Relaxed structures: Al4Se3S

In Al4Se3S, one Al atom in 16 (site 2 of 4) was replaced by Si, Zn or Cd. All runs used one cell of 32 atoms, in which the atoms and the lattice relaxed.

Al4Se3S (P3m1), relaxed in PBE+D3(BJ):
{"group": "P3m1", "cell": {"a": 3.686, "c": 16.213}, "sites": [["Al", "1a", 0, 0, 0.6733], ["Al", "1a", 0, 0, 0.8314], ["Al", "1b", "1/3", "2/3", 0.1656], ["Al", "1b", "1/3", "2/3", 0.3239], ["S", "1a", 0, 0, 0.1038], ["Se", "1a", 0, 0, 0.3974], ["Se", "1b", "1/3", "2/3", 0.5997], ["Se", "1b", "1/3", "2/3", 0.9049]]}

Si substituting for Al (site 2 of 4) in Al4Se3S (P3m1), 1 in 16, spin-polarized, relaxed in PBE+D3(BJ):
{"group": "P3m1", "cell": {"a": 7.336, "c": 16.065}, "sites": [["Al", "1a", 0, 0, 0.6757], ["Al", "1b", "1/3", "2/3", 0.1648], ["Al", "1b", "1/3", "2/3", 0.3243], ["Al", "3d", 0.0094, 0.5047, 0.6732], ["Al", "3d", 0.0135, 0.5067, 0.8302], ["Al", "3d", 0.3329, 0.1664, 0.3244], ["Al", "3d", 0.3329, 0.1665, 0.1651], ["S", "1a", 0, 0, 0.1016], ["S", "3d", 0.5003, 0.0007, 0.1016], ["Se", "1a", 0, 0, 0.3995], ["Se", "1b", "1/3", "2/3", 0.5928], ["Se", "1b", "1/3", "2/3", 0.9135], ["Se", "3d", 0.3264, 0.1632, 0.9031], ["Se", "3d", 0.3316, 0.1658, 0.6024], ["Se", "3d", 0.5002, 0.0004, 0.3992], ["Si", "1a", 0, 0, 0.8305]]}

Zn substituting for Al (site 2 of 4) in Al4Se3S (P3m1), 1 in 16, spin-polarized, relaxed in PBE+D3(BJ):
{"group": "P3m1", "cell": {"a": 7.419, "c": 15.802}, "sites": [["Al", "1a", 0, 0, 0.6731], ["Al", "1b", "1/3", "2/3", 0.1624], ["Al", "1b", "1/3", "2/3", 0.3249], ["Al", "3d", 0.3335, 0.1667, 0.162], ["Al", "3d", 0.3337, 0.1668, 0.3244], ["Al", "3d", 0.5021, 0.0042, 0.6744], ["Al", "3d", 0.5046, 0.0091, 0.8366], ["S", "1a", 0, 0, 0.1007], ["S", "3d", 0.0003, 0.5002, 0.1005], ["Se", "1a", 0, 0, 0.3986], ["Se", "1b", "1/3", "2/3", 0.6024], ["Se", "1b", "1/3", "2/3", 0.9031], ["Se", "3d", 0.3304, 0.1652, 0.9071], ["Se", "3d", 0.3333, 0.1666, 0.5979], ["Se", "3d", 0.5001, 0.0002, 0.3991], ["Zn", "1a", 0, 0, 0.8284]]}

Cd substituting for Al (site 2 of 4) in Al4Se3S (P3m1), 1 in 16, spin-polarized, relaxed in PBE+D3(BJ):
{"group": "P3m1", "cell": {"a": 7.438, "c": 15.885}, "sites": [["Al", "1a", 0, 0, 0.6583], ["Al", "1b", "1/3", "2/3", 0.1631], ["Al", "1b", "1/3", "2/3", 0.3248], ["Al", "3d", 0.3336, 0.1668, 0.1628], ["Al", "3d", 0.3341, 0.1671, 0.3243], ["Al", "3d", 0.504, 0.008, 0.6763], ["Al", "3d", 0.5077, 0.0153, 0.8388], ["Cd", "1a", 0, 0, 0.8188], ["S", "1a", 0, 0, 0.1024], ["S", "3d", 0.0007, 0.5003, 0.102], ["Se", "1a", 0, 0, 0.3976], ["Se", "1b", "1/3", "2/3", 0.6074], ["Se", "1b", "1/3", "2/3", 0.8996], ["Se", "3d", 0.0001, 0.5001, 0.3985], ["Se", "3d", 0.3374, 0.1687, 0.9124], ["Se", "3d", 0.3415, 0.1707, 0.5944]]}
